Relaxed structures: CsCrTe2

In CsCrTe2, a fraction x of the Cs atoms was replaced by K. Every composition used one cell of 12 atoms with 3 of these sites, and the atoms and the lattice relaxed.

CsCrTe2 (C2/m), spin-polarized, relaxed in r2SCAN (VASP):
{"group": "C2/m", "cell": {"a": 7.292, "b": 4.209, "c": 8.94, "beta": 105.77}, "sites": [["Cr", "2d", 0, 0.5, 0.5], ["Cs", "2a", 0, 0, 0], ["Te", "4i", 0.2216, 0, 0.6647]]}

CsCrTe2 (C2/m), spin-polarized, relaxed in PBEsol (VASP):
{"group": "C2/m", "cell": {"a": 7.166, "b": 4.138, "c": 8.724, "beta": 105.9}, "sites": [["Cr", "2d", 0, 0.5, 0.5], ["Cs", "2a", 0, 0, 0], ["Te", "4i", 0.2213, 0, 0.6638]]}

CsCrTe2 (C2/m), spin-polarized, relaxed in rMS-RPBEl (VASP):
{"group": "C2/m", "cell": {"a": 7.351, "b": 4.245, "c": 9.004, "beta": 105.8}, "sites": [["Cr", "2d", 0, 0.5, 0.5], ["Cs", "2a", 0, 0, 0], ["Te", "4i", 0.2201, 0, 0.6602]]}

Cs2KCr3Te6 (C2/m), spin-polarized, relaxed in PBEsol (VASP):
{"group": "C2/m", "cell": {"a": 7.138, "b": 12.362, "c": 8.578, "beta": 106.12}, "sites": [["Cr", "2d", 0, 0.5, 0.5], ["Cr", "4h", 0, 0.1674, 0.5], ["Cs", "4g", 0, 0.3332, 0], ["K", "2a", 0, 0, 0], ["Te", "4i", 0.2171, 0, 0.6679], ["Te", "8j", 0.2254, 0.3361, 0.6677]]}

Cs2KCr3Te6 (C2/m), spin-polarized, relaxed in rMS-RPBEl (VASP):
{"group": "C2/m", "cell": {"a": 7.315, "b": 12.668, "c": 8.846, "beta": 106.0}, "sites": [["Cr", "2d", 0, 0.5, 0.5], ["Cr", "4h", 0, 0.167, 0.5], ["Cs", "4g", 0, 0.3332, 0], ["K", "2a", 0, 0, 0], ["Te", "4i", 0.2164, 0, 0.6646], ["Te", "8j", 0.2239, 0.3359, 0.6642]]}

CsK2Cr3Te6 (C2/m), spin-polarized, relaxed in PBEsol (VASP):
{"group": "C2/m", "cell": {"a": 7.105, "b": 12.305, "c": 8.406, "beta": 106.41}, "sites": [["Cr", "2c", 0, 0, 0.5], ["Cr", "4h", 0, 0.3344, 0.5], ["Cs", "2b", 0, 0.5, 0], ["K", "4g", 0, 0.1665, 0], ["Te", "4i", 0.2303, 0.5, 0.6729], ["Te", "8j", 0.2213, 0.1697, 0.6725]]}

KCrTe2 (R-3m), spin-polarized, relaxed in r2SCAN (VASP):
{"group": "R-3m", "cell": {"a": 4.152, "c": 23.843}, "sites": [["Cr", "3b", 0, 0, 0.5], ["K", "3a", 0, 0, 0], ["Te", "6c", 0, 0, 0.2271]]}

KCrTe2 (started in R-3m), spin-polarized, relaxed in PBEsol (VASP):
{"group": "C2/m", "cell": {"a": 7.065, "b": 4.079, "c": 8.199, "beta": 106.7}, "sites": [["Cr", "2d", 0, 0.5, 0.5], ["K", "2a", 0, 0, 0], ["Te", "4i", 0.2262, 0, 0.6787]]}

KCrTe2 (R-3m), spin-polarized, relaxed in rMS-RPBEl (VASP):
{"group": "R-3m", "cell": {"a": 4.174, "c": 24.336}, "sites": [["Cr", "3b", 0, 0, 0.5], ["K", "3a", 0, 0, 0], ["Te", "6c", 0, 0, 0.2249]]}
